Computed properties of Bi3AsSeTe5 (Cm)

Bi3AsSeTe5 was built from Bi3SbSeTe5 (Cm; itself made from Bi2Te3 by substitution) by replacing Sb by As.

Method
VASP relaxed the cell in r2SCAN, with PBE PAW potentials (As, Se, Te, Bi_d), a 450 eV cutoff, Gaussian smearing of 0.02 eV. That geometry also served for the hybrid HSE06@PBE (GPAW). A copy was also relaxed with LDA (GPAW).

Computing times, on virtual CPUs of a shared server
Method | k-points | One run
r2SCAN (VASP) | 6×4×6 | not given
r2SCAN (GPAW) | 6×4×6 | 14 min on 8 CPUs
LDA (GPAW) | 6×4×6 | 4.6 min on 8 CPUs
mBJ (VASP) | 6×4×6 | not given
HSE06@PBE (GPAW) | 4×2×4 | 6.7 min on 6 CPUs
One run is the wall time to compute the 10-atom cell from scratch, at fixed geometry with those k-points, plus any analysis of its bands, orbitals and charges, which differs between methods.

The HSE06@PBE k-mesh misses a band edge, which was reached by a step of 0.17 eV along the r2SCAN bands. Spin-orbit coupling is left out of the properties listed below, though the crystal holds Bi and Te.

Structure
data_Bi3AsSeTe5
_symmetry_space_group_name_H-M 'Cm'
_symmetry_Int_Tables_number 8
_cell_length_a 21.033
_cell_length_b 4.286
_cell_length_c 7.474
_cell_angle_alpha 90
_cell_angle_beta 96.92
_cell_angle_gamma 90
loop_
_atom_site_label
_atom_site_fract_x
_atom_site_fract_y
_atom_site_fract_z
Se1 0.329 0 0.1049
As1 0.6032 0 0.1907
Te1 0.1729 0 0.367
Te2 0.0053 0 0.0131
Te3 0.6765 0 0.9168
Te4 0.4985 0 0.4939
Te5 0.8183 0 0.6119
Bi1 0.8969 0 0.2948
Bi2 0.407 0 0.8065
Bi3 0.0924 0 0.7004

Stability
At 0 K, the machine-learned potential PET-OMAD-S finds no imaginary vibration in a supercell of 80 atoms.

Properties
Band gap (eV): r2SCAN gives 0.74, HSE06@PBE gives 0.90, LDA gives 0.15
Formation energy (eV/atom): r2SCAN gives −0.205, LDA gives −0.170
Volume per atom (Å³): r2SCAN gives 33.44, LDA gives 29.94
Harmonic-mean electron mass (m_e): r2SCAN gives 0.145

In r2SCAN the gap is nearly direct; the valence edge is mainly Te p; the conduction edge is mainly Bi p, As p and Te s.